Computed properties of WTiSe4 (P-6m2)

WTiSe4 was built from MoReS4 (P-6m2; itself made from MoS2 by substitution) by replacing S by Se, then replacing Mo by W, then replacing Re by Ti.

How was it computed?
rev-vdW-DF2: plane-wave DFT (VASP), gave the structure

Computing times, on virtual CPUs of a shared server
Method | k-points | One run
rev-vdW-DF2 (VASP) | 12×12×3 | 2.1 min on 1 CPU
LAK (VASP) | 12×12×3 | 7 min on 1 CPU
One run is the wall time to compute the 6-atom cell from scratch, at fixed geometry with those k-points, plus any analysis of its bands, orbitals and charges, which differs between methods.

The density of states is a broadened average over interpolated bands, and can be 20% or more from the value at the Fermi level itself. The orbitals' densities at the program's own Fermi level add up to more than the rev-vdW-DF2 density of states. Two such values in three are over 10% too low, and some by half.

What does the calculation predict?
Property | rev-vdW-DF2
Formation energy (eV/atom) | −0.774
Volume per atom (Å³) | 21.19
Density of states at E_F (states/eV per atom) | 0.22

It has no band gap in rev-vdW-DF2, and the states at the Fermi level are mainly Ti d and Se p.

Where are the atoms?
data_WTiSe4
_symmetry_space_group_name_H-M 'P-6m2'
_symmetry_Int_Tables_number 187
_cell_length_a 3.38
_cell_length_b 3.38
_cell_length_c 12.855
_cell_angle_alpha 90
_cell_angle_beta 90
_cell_angle_gamma 120
loop_
_atom_site_label
_atom_site_fract_x
_atom_site_fract_y
_atom_site_fract_z
Se1 0.6667 0.3333 0.3723
Se2 0.3333 0.6667 0.1289
W1 0.6667 0.3333 0
Ti1 0.3333 0.6667 0.5